Relaxed structures: Ti2TaNbO8

In Ti2TaNbO8, one O atom in 32 (site 1 of 8) was replaced by N or Cl. All runs used one cell of 48 atoms, in which the atoms and the lattice relaxed.

Ti2TaNbO8 (Cm), relaxed in r2SCAN:
{"group": "Cm", "cell": {"a": 12.242, "b": 3.939, "c": 6.633, "beta": 107.34}, "sites": [["Nb", "2a", 0.1075, 0, 0.2236], ["O", "2a", 0.0575, 0, 0.8611], ["O", "2a", 0.1269, 0.5, 0.1861], ["O", "2a", 0.1437, 0, 0.5133], ["O", "2a", 0.2384, 0.5, 0.8477], ["O", "2a", 0.2634, 0, 0.1512], ["O", "2a", 0.3556, 0.5, 0.4902], ["O", "2a", 0.3737, 0, 0.81], ["O", "2a", 0.441, 0.5, 0.1337], ["Ta", "2a", 0.3941, 0.5, 0.7814], ["Ti", "2a", 0.2037, 0, 0.8081], ["Ti", "2a", 0.2945, 0.5, 0.1936]]}

Ti2TaNbO8 (Cm), relaxed in PBEsol:
{"group": "Cm", "cell": {"a": 12.153, "b": 3.945, "c": 6.594, "beta": 107.39}, "sites": [["Nb", "2a", 0.1088, 0, 0.221], ["O", "2a", 0.0583, 0, 0.8608], ["O", "2a", 0.1246, 0.5, 0.1843], ["O", "2a", 0.146, 0, 0.513], ["O", "2a", 0.2357, 0.5, 0.8474], ["O", "2a", 0.2658, 0, 0.1514], ["O", "2a", 0.3536, 0.5, 0.4896], ["O", "2a", 0.3754, 0, 0.8122], ["O", "2a", 0.4406, 0.5, 0.1343], ["Ta", "2a", 0.3931, 0.5, 0.7838], ["Ti", "2a", 0.2051, 0, 0.8086], ["Ti", "2a", 0.2932, 0.5, 0.1935]]}

Ti2TaNbO8 (Cm), relaxed in HSE06:
{"group": "Cm", "cell": {"a": 12.046, "b": 3.946, "c": 6.62, "beta": 106.71}, "sites": [["Nb", "2a", 0.1109, 0, 0.2218], ["O", "2a", 0.0591, 0, 0.863], ["O", "2a", 0.1219, 0.5, 0.1872], ["O", "2a", 0.145, 0, 0.5104], ["O", "2a", 0.2361, 0.5, 0.852], ["O", "2a", 0.2646, 0, 0.1427], ["O", "2a", 0.3547, 0.5, 0.493], ["O", "2a", 0.3765, 0, 0.809], ["O", "2a", 0.4401, 0.5, 0.1287], ["Ta", "2a", 0.3937, 0.5, 0.7873], ["Ti", "2a", 0.2048, 0, 0.802], ["Ti", "2a", 0.2925, 0.5, 0.2028]]}

N substituting for O (site 1 of 8) in Ti2TaNbO8 (Cm), 1 in 32, relaxed in r2SCAN:
48
Lattice="-1.9731 3.9321 6.3292 -1.9731 -3.9321 6.3292 12.2381 0 0.0196" pbc="T T T"
O 11.236 0 0.884
O 2.886 0 1.018
N 7.149 0 1.149
Ti 9.181 0 1.285
Nb 0.783 0 1.464
O 9.474 0 3.141
O 6.914 -2.005 3.266
O 0.656 0 3.28
O 6.914 2.005 3.266
Ta 3.34 -1.965 4.901
Ta 3.34 1.965 4.901
O 2.928 0 5.042
Ta 9.374 0 4.981
Ti 7.084 -1.972 5.082
Ti 7.084 1.972 5.082
O 9.154 -1.962 5.19
Ti 0.855 0 5.182
O 9.154 1.962 5.19
O 1.267 -1.965 5.309
O 1.267 1.965 5.309
O 5.152 -1.947 5.423
O 7.364 0 5.421
O 5.152 1.947 5.423
O -1.006 0 5.506
O 3.161 -1.929 7.112
O 3.161 1.929 7.112
O 9.273 0 7.222
O 7.11 -1.95 7.289
O 0.898 0 7.34
O 7.11 1.95 7.289
O 5.381 0 7.426
Ti 1.324 -1.966 7.491
Ti 1.324 1.966 7.491
O -0.747 -1.969 7.6
Ti 7.294 0 7.61
O -0.747 1.969 7.6
Nb 5.075 -2.029 7.731
Nb 5.075 2.029 7.731
Nb -1.163 0 7.805
O 1.495 -1.962 9.398
O 1.495 1.962 9.398
O 7.488 0 9.47
O -1.297 0 9.617
Ta 7.379 0 11.324
O 0.967 0 11.398
Ti -1.121 0 11.529
O -2.986 0 11.826
O 5.354 0 11.771

N substituting for O (site 1 of 8) in Ti2TaNbO8 (Cm), 1 in 32, relaxed in PBEsol:
48
Lattice="-1.9702 3.9307 6.2932 -1.9702 -3.9307 6.2932 12.1895 0 0.0099" pbc="T T T"
O 11.187 0 0.873
O 2.885 0 1.016
N 7.129 0 1.13
Ti 9.143 0 1.253
Nb 0.793 0 1.443
O 9.416 0 3.106
O 6.907 -1.995 3.243
O 6.907 1.995 3.243
O 0.667 0 3.262
Ta 3.315 -1.964 4.88
Ta 9.316 0 4.948
Ta 3.315 1.964 4.88
O 2.918 0 5.023
Ti 7.064 -1.968 5.057
Ti 7.064 1.968 5.057
O 9.124 -1.963 5.16
Ti 0.852 0 5.156
O 9.124 1.963 5.16
O 1.243 -1.964 5.272
O 1.243 1.964 5.272
O 5.135 -1.947 5.386
O 7.304 0 5.381
O 5.135 1.947 5.386
O -1.003 0 5.471
O 3.141 -1.932 7.079
O 3.141 1.932 7.079
O 7.091 -1.953 7.246
O 9.223 0 7.173
O 7.091 1.953 7.246
O 0.899 0 7.302
Ti 1.301 -1.966 7.44
O 5.332 0 7.367
Ti 1.301 1.966 7.44
O -0.758 -1.967 7.547
O -0.758 1.967 7.547
Ti 7.243 0 7.551
Nb 5.056 -2.023 7.672
Nb -1.16 0 7.745
Nb 5.056 2.023 7.672
O 1.469 -1.962 9.337
O 1.469 1.962 9.337
O 7.437 0 9.403
O -1.287 0 9.562
O 0.96 0 11.34
Ta 7.334 0 11.258
Ti -1.116 0 11.463
O 5.307 0 11.687
O -2.976 0 11.758

N substituting for O (site 1 of 8) in Ti2TaNbO8 (Cm), 1 in 32, relaxed in HSE06:
48
Lattice="-1.967 3.9324 6.2988 -1.967 -3.9324 6.2988 12.1824 0 0.0139" pbc="T T T"
O 11.17 0 0.863
O 2.844 0 1.042
N 7.04 0 1.158
Ti 9.094 0 1.306
Nb 0.755 0 1.475
O 9.444 0 3.133
O 0.621 0 3.254
Ta 3.339 -1.973 4.84
Ta 3.339 1.973 4.84
Ti 7.084 -2.014 5.044
O 2.905 0 4.995
Ta 9.371 0 4.972
Ti 7.084 2.014 5.044
O 9.124 -1.94 5.159
Ti 0.89 0 5.222
O 9.124 1.94 5.159
O 1.269 -1.971 5.254
O 1.269 1.971 5.254
O 5.136 -1.952 5.402
O 7.379 0 5.404
O 5.136 1.952 5.402
O -0.984 0 5.511
O 3.142 -1.921 7.052
O 3.142 1.921 7.052
O 7.071 -1.939 7.244
O 9.243 0 7.2
O 7.071 1.939 7.244
O 0.881 0 7.335
Ti 1.31 -1.967 7.385
O 5.387 0 7.41
Ti 1.31 1.967 7.385
O -0.757 -1.966 7.576
Ti 7.248 0 7.556
O -0.757 1.966 7.576
Nb 5.052 -2.052 7.68
Nb 5.052 2.052 7.68
Nb -1.157 0 7.81
O 1.508 -1.963 9.331
O 1.508 1.963 9.331
O 7.43 0 9.404
O 4.932 -1.912 9.535
O 4.932 1.912 9.535
O -1.312 0 9.577
O 0.955 0 11.325
Ta 7.285 0 11.258
Ti -1.14 0 11.547
O 5.252 0 11.731
O -2.992 0 11.78
